Relaxed structures: Cd5ZnS4Se2

In Cd5ZnS4Se2, a fraction x of the Se atoms was replaced by Te. Every composition used one cell of 12 atoms with 2 of these sites, and the atoms and the lattice relaxed.

Cd5ZnS4Se2 (Pmm2), relaxed in HSE06 (VASP):
{"group": "Pmm2", "cell": {"a": 4.154, "b": 12.544, "c": 5.903}, "sites": [["Cd", "1c", 0.5, 0, 0.508], ["Cd", "2g", 0, 0.165, 0.0076], ["Cd", "2h", 0.5, 0.3396, 0.4829], ["S", "1a", 0, 0, 0.7572], ["S", "1d", 0.5, 0.5, 0.2151], ["S", "2h", 0.5, 0.1658, 0.2577], ["Se", "2g", 0, 0.3412, 0.7594], ["Zn", "1b", 0, 0.5, 0.0045]]}

Cd5ZnS4Se2 (Pmm2), relaxed in PBEsol (VASP):
{"group": "Pmm2", "cell": {"a": 4.11, "b": 12.422, "c": 5.848}, "sites": [["Cd", "1c", 0.5, 0, 0.5077], ["Cd", "2g", 0, 0.165, 0.0074], ["Cd", "2h", 0.5, 0.34, 0.4823], ["S", "1a", 0, 0, 0.7571], ["S", "1d", 0.5, 0.5, 0.2134], ["S", "2h", 0.5, 0.1659, 0.258], ["Se", "2g", 0, 0.3416, 0.7601], ["Zn", "1b", 0, 0.5, 0.0063]]}

Cd5ZnS4Se2 (Pmm2), relaxed in vdW-DF (SIESTA):
{"group": "Pmm2", "cell": {"a": 4.229, "b": 12.795, "c": 6.018}, "sites": [["Cd", "1c", 0.5, 0, 0.5082], ["Cd", "2g", 0, 0.1637, 0.0085], ["Cd", "2h", 0.5, 0.3396, 0.4809], ["S", "1a", 0, 0, 0.7567], ["S", "1d", 0.5, 0.5, 0.2143], ["S", "2h", 0.5, 0.1655, 0.2579], ["Se", "2g", 0, 0.3407, 0.7601], ["Zn", "1b", 0, 0.5, 0.006]]}

Cd5ZnS4TeSe (Pm), relaxed in PBEsol (VASP):
{"group": "Pm", "cell": {"a": 5.903, "b": 4.16, "c": 12.585, "beta": 90.15}, "sites": [["Cd", "1a", 0.9838, 0, 0.8352], ["Cd", "1a", 0.9887, 0, 0.1548], ["Cd", "1b", 0.4865, 0.5, 0.9976], ["Cd", "1b", 0.5107, 0.5, 0.6626], ["Cd", "1b", 0.5501, 0.5, 0.3386], ["S", "1a", 0.2432, 0, 0.9948], ["S", "1b", 0.7389, 0.5, 0.8343], ["S", "1b", 0.7439, 0.5, 0.1591], ["S", "1b", 0.7859, 0.5, 0.5076], ["Se", "1a", 0.2389, 0, 0.6639], ["Te", "1a", 0.2414, 0, 0.341], ["Zn", "1a", 0.9881, 0, 0.5105]]}

Cd5ZnS4TeSe (Pm), relaxed in vdW-DF (SIESTA):
{"group": "Pm", "cell": {"a": 6.081, "b": 4.278, "c": 12.961, "beta": 90.2}, "sites": [["Cd", "1a", 0.9825, 0, 0.8366], ["Cd", "1a", 0.9881, 0, 0.1536], ["Cd", "1b", 0.486, 0.5, 0.9972], ["Cd", "1b", 0.5116, 0.5, 0.6626], ["Cd", "1b", 0.5518, 0.5, 0.3379], ["S", "1a", 0.2436, 0, 0.9949], ["S", "1b", 0.7388, 0.5, 0.8345], ["S", "1b", 0.7443, 0.5, 0.1584], ["S", "1b", 0.7852, 0.5, 0.5077], ["Se", "1a", 0.2388, 0, 0.6651], ["Te", "1a", 0.2414, 0, 0.3406], ["Zn", "1a", 0.988, 0, 0.511]]}

Cd5ZnS4Te2 (Pmm2), relaxed in PBEsol (VASP):
{"group": "Pmm2", "cell": {"a": 4.208, "b": 12.743, "c": 5.964}, "sites": [["Cd", "1c", 0.5, 0, 0.5196], ["Cd", "2g", 0, 0.1547, 0.0205], ["Cd", "2h", 0.5, 0.3362, 0.4574], ["S", "1a", 0, 0, 0.757], ["S", "1d", 0.5, 0.5, 0.2134], ["S", "2h", 0.5, 0.1589, 0.2596], ["Te", "2g", 0, 0.3354, 0.7594], ["Zn", "1b", 0, 0.5, 0.0162]]}

Cd5ZnS4Te2 (Pmm2), relaxed in r2SCAN (VASP):
{"group": "Pmm2", "cell": {"a": 4.246, "b": 12.86, "c": 6.012}, "sites": [["Cd", "1c", 0.5, 0, 0.5202], ["Cd", "2g", 0, 0.1548, 0.0209], ["Cd", "2h", 0.5, 0.3363, 0.4572], ["S", "1a", 0, 0, 0.7576], ["S", "1d", 0.5, 0.5, 0.2126], ["S", "2h", 0.5, 0.1588, 0.2599], ["Te", "2g", 0, 0.3355, 0.7594], ["Zn", "1b", 0, 0.5, 0.0148]]}

Cd5ZnS4Te2 (Pmm2), relaxed in vdW-DF (SIESTA):
{"group": "Pmm2", "cell": {"a": 4.33, "b": 13.14, "c": 6.139}, "sites": [["Cd", "1c", 0.5, 0, 0.5201], ["Cd", "2g", 0, 0.1535, 0.021], ["Cd", "2h", 0.5, 0.3356, 0.4558], ["S", "1a", 0, 0, 0.7568], ["S", "1d", 0.5, 0.5, 0.2146], ["S", "2h", 0.5, 0.1583, 0.2592], ["Te", "2g", 0, 0.3348, 0.7597], ["Zn", "1b", 0, 0.5, 0.0172]]}
